Relaxed structures: YSi2

In YSi2, one Si atom in 16 was replaced by Be, Mg or Ru. All runs used one cell of 24 atoms, in which the atoms and the lattice relaxed.

Be substituting for Si in YSi2 (P6/mmm), 1 in 16, relaxed in r2SCAN:
{"group": "P-6m2", "cell": {"a": 8.071, "c": 8.006}, "sites": [["Be", "1f", "2/3", "1/3", 0.5], ["Si", "1a", 0, 0, 0], ["Si", "1b", 0, 0, 0.5], ["Si", "1e", "2/3", "1/3", 0], ["Si", "3j", 0.0011, 0.5005, 0], ["Si", "3j", 0.1663, 0.3325, 0], ["Si", "3k", 0.1671, 0.3342, 0.5], ["Si", "3k", 0.5065, 0.0131, 0.5], ["Y", "2h", "1/3", "2/3", 0.2486], ["Y", "6n", 0.3315, 0.1657, 0.2475]]}

Be substituting for Si in YSi2 (P6/mmm), 1 in 16, relaxed in PBEsol:
{"group": "P-6m2", "cell": {"a": 8.056, "c": 7.813}, "sites": [["Be", "1a", 0, 0, 0], ["Si", "1b", 0, 0, 0.5], ["Si", "1e", "2/3", "1/3", 0], ["Si", "1f", "2/3", "1/3", 0.5], ["Si", "3j", 0.0017, 0.5009, 0], ["Si", "3j", 0.1595, 0.319, 0], ["Si", "3k", 0.1671, 0.3342, 0.5], ["Si", "3k", 0.5003, 0.0005, 0.5], ["Y", "2h", "1/3", "2/3", 0.2505], ["Y", "6n", 0.3351, 0.1676, 0.2522]]}

Be substituting for Si in YSi2 (P6/mmm), 1 in 16, relaxed in r2SCAN+SOC:
{"group": "P-6m2", "cell": {"a": 8.068, "c": 8.008}, "sites": [["Be", "1a", 0, 0, 0], ["Si", "1b", 0, 0, 0.5], ["Si", "1e", "2/3", "1/3", 0], ["Si", "1f", "2/3", "1/3", 0.5], ["Si", "3j", 0.0011, 0.5005, 0], ["Si", "3j", 0.16, 0.32, 0], ["Si", "3k", 0.1671, 0.3343, 0.5], ["Si", "3k", 0.5003, 0.0007, 0.5], ["Y", "2h", "1/3", "2/3", 0.2515], ["Y", "6n", 0.3351, 0.1675, 0.2524]]}

Be substituting for Si in YSi2 (P6/mmm), 1 in 16, relaxed in HSE06:
{"group": "P-6m2", "cell": {"a": 8.06, "c": 7.967}, "sites": [["Be", "1d", "1/3", "2/3", 0.5], ["Si", "1a", 0, 0, 0], ["Si", "1b", 0, 0, 0.5], ["Si", "1c", "1/3", "2/3", 0], ["Si", "3j", 0.3322, 0.1661, 0], ["Si", "3j", 0.5008, 0.0015, 0], ["Si", "3k", 0.013, 0.5065, 0.5], ["Si", "3k", 0.3339, 0.1669, 0.5], ["Y", "2i", "2/3", "1/3", 0.2488], ["Y", "6n", 0.1655, 0.331, 0.2474]]}

Mg substituting for Si in YSi2 (P6/mmm), 1 in 16, relaxed in r2SCAN:
{"group": "P-6m2", "cell": {"a": 8.239, "c": 7.955}, "sites": [["Mg", "1b", 0, 0, 0.5], ["Si", "1a", 0, 0, 0], ["Si", "1e", "2/3", "1/3", 0], ["Si", "1f", "2/3", "1/3", 0.5], ["Si", "3j", 0.1678, 0.3355, 0], ["Si", "3j", 0.5003, 0.0007, 0], ["Si", "3k", 0.1734, 0.3468, 0.5], ["Si", "3k", 0.5026, 0.0053, 0.5], ["Y", "2h", "1/3", "2/3", 0.2465], ["Y", "6n", 0.3447, 0.1724, 0.2428]]}

Mg substituting for Si in YSi2 (P6/mmm), 1 in 16, relaxed in PBEsol:
{"group": "P-6m2", "cell": {"a": 8.219, "c": 7.769}, "sites": [["Mg", "1a", 0, 0, 0], ["Si", "1b", 0, 0, 0.5], ["Si", "1e", "2/3", "1/3", 0], ["Si", "1f", "2/3", "1/3", 0.5], ["Si", "3j", 0.173, 0.3461, 0], ["Si", "3j", 0.5025, 0.005, 0], ["Si", "3k", 0.1677, 0.3353, 0.5], ["Si", "3k", 0.5003, 0.0005, 0.5], ["Y", "2h", "1/3", "2/3", 0.2527], ["Y", "6n", 0.3446, 0.1723, 0.2563]]}

Mg substituting for Si in YSi2 (P6/mmm), 1 in 16, relaxed in r2SCAN+SOC:
{"group": "P-6m2", "cell": {"a": 8.239, "c": 7.956}, "sites": [["Mg", "1f", "2/3", "1/3", 0.5], ["Si", "1a", 0, 0, 0], ["Si", "1b", 0, 0, 0.5], ["Si", "1e", "2/3", "1/3", 0], ["Si", "3j", 0.0024, 0.5012, 0], ["Si", "3j", 0.1662, 0.3325, 0], ["Si", "3k", 0.0135, 0.5068, 0.5], ["Si", "3k", 0.164, 0.328, 0.5], ["Y", "2h", "1/3", "2/3", 0.2465], ["Y", "6n", 0.3221, 0.161, 0.2428]]}

Mg substituting for Si in YSi2 (P6/mmm), 1 in 16, relaxed in HSE06:
{"group": "P-6m2", "cell": {"a": 8.234, "c": 7.913}, "sites": [["Mg", "1f", "2/3", "1/3", 0.5], ["Si", "1a", 0, 0, 0], ["Si", "1b", 0, 0, 0.5], ["Si", "1e", "2/3", "1/3", 0], ["Si", "3j", 0.0027, 0.5013, 0], ["Si", "3j", 0.1661, 0.3323, 0], ["Si", "3k", 0.0136, 0.5068, 0.5], ["Si", "3k", 0.1638, 0.3277, 0.5], ["Y", "2h", "1/3", "2/3", 0.2467], ["Y", "6n", 0.3215, 0.1608, 0.2429]]}

Ru substituting for Si in YSi2 (P6/mmm), 1 in 16, relaxed in r2SCAN:
{"group": "P-6m2", "cell": {"a": 8.123, "c": 8.015}, "sites": [["Ru", "1d", "1/3", "2/3", 0.5], ["Si", "1a", 0, 0, 0], ["Si", "1b", 0, 0, 0.5], ["Si", "1c", "1/3", "2/3", 0], ["Si", "3j", 0.3303, 0.1651, 0], ["Si", "3j", 0.5009, 0.0017, 0], ["Si", "3k", 0.0098, 0.5049, 0.5], ["Si", "3k", 0.3426, 0.1713, 0.5], ["Y", "2i", "2/3", "1/3", 0.2465], ["Y", "6n", 0.1674, 0.3348, 0.2466]]}

Ru substituting for Si in YSi2 (P6/mmm), 1 in 16, relaxed in PBEsol:
{"group": "P-6m2", "cell": {"a": 8.104, "c": 7.826}, "sites": [["Ru", "1a", 0, 0, 0], ["Si", "1b", 0, 0, 0.5], ["Si", "1e", "2/3", "1/3", 0], ["Si", "1f", "2/3", "1/3", 0.5], ["Si", "3j", 0.0078, 0.5039, 0], ["Si", "3j", 0.162, 0.3241, 0], ["Si", "3k", 0.1676, 0.3353, 0.5], ["Si", "3k", 0.5014, 0.0029, 0.5], ["Y", "2h", "1/3", "2/3", 0.2524], ["Y", "6n", 0.3333, 0.1666, 0.2525]]}

Ru substituting for Si in YSi2 (P6/mmm), 1 in 16, relaxed in r2SCAN+SOC:
{"group": "P-6m2", "cell": {"a": 8.122, "c": 8.014}, "sites": [["Ru", "1a", 0, 0, 0], ["Si", "1b", 0, 0, 0.5], ["Si", "1e", "2/3", "1/3", 0], ["Si", "1f", "2/3", "1/3", 0.5], ["Si", "3j", 0.0091, 0.5045, 0], ["Si", "3j", 0.1618, 0.3236, 0], ["Si", "3k", 0.1675, 0.335, 0.5], ["Si", "3k", 0.5016, 0.0032, 0.5], ["Y", "2h", "1/3", "2/3", 0.2534], ["Y", "6n", 0.3316, 0.1658, 0.2534]]}

Ru substituting for Si in YSi2 (P6/mmm), 1 in 16, relaxed in HSE06:
{"group": "P-6m2", "cell": {"a": 8.108, "c": 7.974}, "sites": [["Ru", "1b", 0, 0, 0.5], ["Si", "1a", 0, 0, 0], ["Si", "1e", "2/3", "1/3", 0], ["Si", "1f", "2/3", "1/3", 0.5], ["Si", "3j", 0.1677, 0.3353, 0], ["Si", "3j", 0.5017, 0.0034, 0], ["Si", "3k", 0.0104, 0.5052, 0.5], ["Si", "3k", 0.161, 0.322, 0.5], ["Y", "2h", "1/3", "2/3", 0.2464], ["Y", "6n", 0.3321, 0.166, 0.2467]]}
